Relaxed structures from a DFT study of SnO2 (P42/mnm) with P on 6.25% of the Sn sites (1.7×10²¹ cm⁻³); periodic array of neutral dopants, at the undoped r2SCAN lattice

They can include metastable forms, forms that only their symmetry keeps from distorting, and reference structures, such as a clean host or a free molecule. Many lattices were held, and may come from another functional.

A doped cell (Sn15PO32), relaxed in r2SCAN on the undoped crystal's lattice:
{"group": "Fmmm", "cell": {"a": 12.804, "b": 13.461, "c": 13.461}, "sites": [["O", "8i", 0, 0, 0.1336], ["O", "8i", 0, 0, 0.3409], ["O", "16j", 0.25, 0.25, 0.0959], ["O", "16m", 0, 0.2461, 0.4021], ["O", "16n", 0.249, 0, 0.348], ["O", "16o", 0.1042, 0.0881, 0], ["O", "16o", 0.1268, 0.0969, 0.5], ["O", "32p", 0.125, 0.1526, 0.2463], ["P", "4a", 0, 0, 0], ["Sn", "4b", 0, 0, 0.5], ["Sn", "8c", 0, 0.25, 0.25], ["Sn", "8f", 0.25, 0.25, 0.25], ["Sn", "8g", 0.2453, 0, 0], ["Sn", "16n", 0.1243, 0, 0.2442], ["Sn", "16o", 0.1231, 0.249, 0]]}
